TiNb3S4Se4 (P3m1)

TiNb3S4Se4 was modelled from TiMo3S4Se4 (P3m1; itself made from MoS2 by substitution) by replacing Mo by W, then replacing W by Nb.

Method
The geometry is from r2SCAN+D3(BJ) (our DFT code, 500 eV cutoff) under symmetry constraints. Values from the hybrid HSE06+D3(BJ) (our DFT code) follow a separate relaxation.

Computing times, on virtual CPUs of a shared AMD EPYC server
Method | k-points | One run
r2SCAN+D3(BJ) (our DFT code) | 11×11×1 | 2.6 min on 1 CPU
r2SCAN (our DFT code) | 11×11×1 | 92 s on 1 CPU
HSE06+D3(BJ) (our DFT code) | 10×10×1 | 2 min on 8 CPUs
One run is the wall time to compute the 12-atom cell from scratch, at fixed geometry with those k-points, plus any analysis of its bands, orbitals and charges, which differs between methods.

r2SCAN+D3(BJ) tends to overstate a metal's moments. The formation energy's elemental references include the S8 molecule. HSE06+D3(BJ) (our DFT code): In tests on layered crystals, this functional made a layer's own lattice about 1% too small, and put the layers about 3% too close. HSE06+D3(BJ) tends to make a metal's bands too wide and its moments too large, so a GGA is often nearer to measurement. The spins were started parallel, and another order may lie lower.

Structure
data_TiNb3S4Se4
_symmetry_space_group_name_H-M 'P3m1'
_symmetry_Int_Tables_number 156
_cell_length_a 3.404
_cell_length_b 3.404
_cell_length_c 25.066
_cell_angle_alpha 90
_cell_angle_beta 90
_cell_angle_gamma 120
loop_
_atom_site_label
_atom_site_fract_x
_atom_site_fract_y
_atom_site_fract_z
S1 0.6667 0.3333 0.3104
S2 0.3333 0.6667 0.0593
S3 0.6667 0.3333 0.8135
S4 0.3333 0.6667 0.6941
Ti1 0.3333 0.6667 0.8699
Se1 0.3333 0.6667 0.1877
Se2 0.6667 0.3333 0.4389
Se3 0.6667 0.3333 0.9365
Se4 0.3333 0.6667 0.5658
Nb1 0.6667 0.3333 0.1192
Nb2 0.3333 0.6667 0.3704
Nb3 0.6667 0.3333 0.6343

Properties
Property | Method and value
Formation energy (eV/atom) | r2SCAN+D3(BJ) gives −1.185, HSE06+D3(BJ) gives −1.176
Spin moment per atom (μB) | r2SCAN+D3(BJ) gives 0.21, HSE06+D3(BJ) gives 0.23
Volume per atom (Å³) | r2SCAN+D3(BJ) gives 20.96, HSE06+D3(BJ) gives 19.55
Bulk modulus (GPa) | r2SCAN+D3(BJ) gives 48

It has no band gap in r2SCAN+D3(BJ), and the states at the Fermi level are mainly Nb d. It has none in HSE06+D3(BJ) either. In VASP, rVV10 converged to another spin state. Local-orbital optB88-vdW in the program SIESTA disagrees on the spin moment per atom, giving 0.00 μB. LDA in the program VASP disagrees on the spin moment per atom, giving 0.00 μB.

Stability
At 0 K, rVV10 in our DFT code finds no imaginary vibration at the zone centre.